Relaxed structures: Ca3Zn4As4

In Ca3Zn4As4, every As atom was replaced by P or Sb. Each began in the structure of Ca3Zn4As4, and the atoms and the lattice relaxed within its symmetry.

Ca3Zn4P4 (Immm), held on the lattice of Ca3Zn4As4, relaxed in PBEsol (VASP):
{"group": "Immm", "cell": {"a": 3.998, "b": 8.202, "c": 13.372}, "sites": [["Ca", "2a", 0, 0, 0], ["Ca", "4j", 0, 0.5, 0.1143], ["P", "4h", 0, 0.2232, 0.5], ["P", "4i", 0, 0, 0.2259], ["Zn", "8l", 0, 0.305, 0.3237]]}
